Relaxed structures from a DFT study of Bi on Sn's site in SnO (P4/nmm)

They can include metastable forms and reference structures, such as a clean host or a free molecule. Learned potentials proposed many of the starting structures, and made any amorphous part.

A periodic cell (1 Bi, 24 O and 23 Sn atoms, charge -3), relaxed in DD-RSH-CAM:
48
Lattice="7.5891 -3.7946 4.7668 3.7946 7.5891 -4.7668 -3.7946 7.5891 4.7668" pbc="T T T"
Sn 2.943 10.352 -1.358
Sn 2.904 6.68 -1.316
Sn 2.915 2.855 -1.166
Sn 6.695 6.62 -1.134
O 1.002 3.061 -0.318
O 4.715 6.701 -0.075
O 2.711 8.557 -0.057
O 6.609 4.821 0.037
O 4.845 2.91 0.091
O 8.407 2.935 0.081
O 2.94 4.708 0.102
O 0.791 6.559 0.143
O 8.508 6.588 0.079
O 10.473 4.716 0.155
O 0.741 10.548 0.175
Sn 4.758 0.931 1.049
Sn 4.702 8.563 1.028
Sn 1.015 4.657 1.075
Sn 0.911 8.56 1.107
Sn 1.018 12.428 1.101
Sn 4.737 4.795 1.164
Sn 8.516 4.755 1.188
Bi 0.834 0.935 1.706
Sn 2.938 2.858 3.585
Sn -0.901 6.591 3.6
Sn 2.876 6.604 3.628
Sn 6.695 -1.01 3.655
Sn 6.684 2.774 3.666
Sn 6.645 6.733 3.695
Sn 2.825 10.489 3.671
Sn 6.667 10.476 3.657
O -2.831 6.394 4.44
O -0.607 8.512 4.465
O 0.949 2.827 4.647
O 6.548 0.84 4.749
O 2.861 0.957 4.716
O 6.648 4.755 4.685
O 2.85 8.538 4.669
O 4.813 2.839 4.761
O 2.93 4.66 4.755
O 1.111 6.549 4.809
O 4.731 6.612 4.778
O 6.458 8.655 4.777
O -0.864 4.835 4.916
Sn 4.754 0.917 5.919
Sn 0.97 4.713 5.906
Sn 4.805 4.729 5.858
Sn 4.689 8.596 5.926

A periodic cell (1 Bi, 24 O and 23 Sn atoms, charge -2, net moment 1 μB), relaxed in DD-RSH-CAM:
48
Lattice="7.5891 -3.7946 4.7668 3.7946 7.5891 -4.7668 -3.7946 7.5891 4.7668" pbc="T T T"
Sn 2.993 10.364 -1.348
Sn 2.762 6.642 -1.157
Sn 2.876 2.747 -1.127
Sn 6.684 6.672 -1.126
O 0.93 13.909 -0.42
O 4.625 6.745 -0.063
O 2.715 8.656 -0.051
O 1.05 2.816 -0.004
O 4.785 2.918 0.041
O 2.863 4.769 -0.029
O 6.58 4.911 0.033
O 6.636 8.521 0.013
O 8.364 2.989 0.088
O 10.451 4.687 0.076
O 0.945 6.636 0.068
O 0.69 10.569 0.145
Sn 4.807 0.888 1.054
Sn 1.011 4.684 1.121
Sn 4.697 4.803 1.115
Sn 0.914 8.647 1.116
Sn 4.682 8.583 1.063
Sn 1.001 12.438 1.085
Sn 8.521 4.805 1.151
Bi 0.794 0.903 1.621
Sn 2.912 2.798 3.587
Sn 6.699 2.804 3.645
Sn -0.912 6.545 3.59
Sn 2.922 6.593 3.628
Sn 6.624 10.438 3.602
Sn 2.814 10.513 3.65
Sn 6.776 -1.022 3.67
Sn 6.58 6.742 3.698
O -0.616 8.427 4.536
O 4.79 -0.944 4.728
O 4.833 2.74 4.727
O 0.976 2.863 4.664
O 2.988 4.608 4.701
O 6.623 4.723 4.712
O 2.871 8.582 4.655
O 6.38 8.661 4.747
O 6.735 0.881 4.774
O 1.213 6.54 4.82
O 4.715 6.608 4.853
O -0.837 4.91 4.977
Sn 4.796 0.92 5.899
Sn 1.016 4.731 5.91
Sn 4.791 4.682 5.865
Sn 4.663 8.624 5.922

A periodic cell (24 O and 24 Sn atoms), relaxed in DD-RSH-CAM:
48
Lattice="7.5891 -3.7946 4.7668 3.7946 7.5891 -4.7668 -3.7946 7.5891 4.7668" pbc="T T T"
Sn 2.824 2.871 -1.114
Sn 2.817 6.677 -1.116
Sn 6.616 6.665 -1.116
Sn 2.815 10.467 -1.12
O 2.835 0.965 0.007
O 0.934 2.861 0.001
O 4.721 2.865 0.011
O 8.506 2.883 0.003
O 2.825 4.772 -0.008
O 6.605 4.779 0.001
O 10.411 4.769 0.008
O 0.927 6.669 0.015
O 4.708 6.678 -0.003
O 2.811 8.581 0.003
O 6.618 8.559 0.009
O 0.916 10.48 -0.002
O 2.822 12.359 0.011
Sn 0.929 0.977 1.121
Sn 4.727 0.964 1.116
Sn 0.934 4.766 1.123
Sn 4.718 4.774 1.12
Sn 8.513 4.771 1.122
Sn 0.927 8.572 1.123
Sn 4.717 8.569 1.122
Sn 0.918 12.366 1.123
Sn 6.617 -0.929 3.646
Sn 2.819 2.863 3.647
Sn 6.621 2.864 3.648
Sn 2.83 6.657 3.65
Sn 6.615 6.667 3.649
Sn -0.961 6.663 3.654
Sn 2.819 10.463 3.653
Sn 6.615 10.462 3.652
O 4.723 -0.925 4.765
O 6.633 0.962 4.768
O 0.926 2.873 4.768
O 4.731 2.856 4.765
O 2.836 4.752 4.769
O 6.622 4.767 4.763
O -2.867 6.668 4.766
O 0.944 6.651 4.766
O 4.724 6.659 4.78
O 2.83 8.56 4.76
O 6.604 8.574 4.771
Sn 4.727 0.968 5.889
Sn 0.932 4.767 5.888
Sn 4.728 4.761 5.89
Sn 4.719 8.565 5.891
